LaMg2Al3 (P6/mmm)

LaMg2Al3 was modelled from LaPd2Al3 (P6/mmm) by replacing Pd by Mg.

VASP relaxed the cell in PBEsol, with PBE PAW potentials (Mg, Al, La), a 520 eV cutoff, Gaussian smearing of 0.1 eV. A copy was also relaxed with the machine-learned potential MACE-MPA-0.

Computing times, on virtual CPUs of a shared server
Method | k-points | One run
PBEsol (VASP) | 8×8×9 | 98 s on 1 CPU
MACE-MPA-0 | n/a | under 1 s on 1 CPU
One run is the wall time to compute the 6-atom cell from scratch, at fixed geometry with those k-points, plus any analysis of its bands, orbitals and charges, which differs between methods.

The density of states is a broadened average over interpolated bands, and can be 20% or more from the value at the Fermi level itself.

The crystal is hexagonal (P6/mmm). Its primitive cell in JSON:
{"lattice_angstrom": [[5.7116, 0.0, 0.0], [-2.8558, 4.9464, 0.0], [0.0, 0.0, 4.5659]], "species": ["Al", "Al", "Al", "Mg", "Mg", "La"], "fractional": [[0.5, 0.0, 0.5], [0.5, 0.5, 0.5], [0.0, 0.5, 0.5], [0.6667, 0.3333, 0.0], [0.3333, 0.6667, 0.0], [0.0, 0.0, 0.0]]}

Property | PBEsol | MACE-MPA-0
Formation energy (eV/atom) | −0.177 | −0.203
Volume per atom (Å³) | 21.50 | 21.56
Bulk modulus (GPa) | 60 | 57
Density of states at E_F (states/eV per atom) | 0.46 | n/a
Shear modulus (GPa) | 40 | 38
Debye temperature from elasticity (K) | 405 | 393
Highest phonon at Γ (cm⁻¹) | 362 | 357

It has no band gap in PBEsol.

At 0 K, PBEsol finds no imaginary vibration at the zone centre.